Computed properties of LaScCO (R3m)

LaScCO was modelled from LaLuCO (R3m; itself made from LuN by substitution) by replacing Lu by Sc.

How was it computed?
PBEsol: plane-wave DFT (VASP), gave the structure
MACE-MPA-0: machine-learned potential, relaxed for itself

Computing times, on virtual CPUs of a shared server
Method | k-points | One run
PBEsol (VASP) | 12×12×12 | 2.1 min on 1 CPU
r2SCAN (VASP) | 12×12×12 | 6.2 min on 1 CPU
MACE-MPA-0 | n/a | under 1 s on 1 CPU
One run is the wall time to compute the 4-atom cell from scratch, at fixed geometry with those k-points, plus any analysis of its bands, orbitals and charges, which differs between methods.

The density of states is a broadened average over interpolated bands, and can be 20% or more from the value at the Fermi level itself. The orbitals' densities at the program's own Fermi level add up to more than the PBEsol density of states. Two such values in three are over 10% too low, and some by half. The formation energy's elemental references include diamond-cubic C. The Fermi velocity is from interpolated bands, which at times puts it 10 to 20% too low.

Where are the atoms?
The crystal is trigonal (R3m). Its primitive cell in POSCAR format:
LaScCO
1.0
0 0 3.4594
0 -2.9959 -1.7297
5.7761 0.9986 -1.7297
C O La Sc
1 1 1 1
Direct
0.4813 0.2407 0.722
0.5258 0.7629 0.2887
0.9911 0.9955 0.9866
0.0018 0.5009 0.5027

What does the calculation predict?
Property | PBEsol | MACE-MPA-0
Formation energy (eV/atom) | −1.582 | −1.673
Volume per atom (Å³) | 14.97 | 15.28
Bulk modulus (GPa) | n/a | 112
Density of states at E_F (states/eV per atom) | 0.18 | n/a
Mean Fermi velocity (10⁵ m/s) | 2.4 | n/a

It has no band gap in PBEsol, and the states at the Fermi level are mainly C p and Sc d.

What is known of its stability?
At 0 K, MACE-MPA-0 finds no imaginary vibration in a supercell of 16 atoms.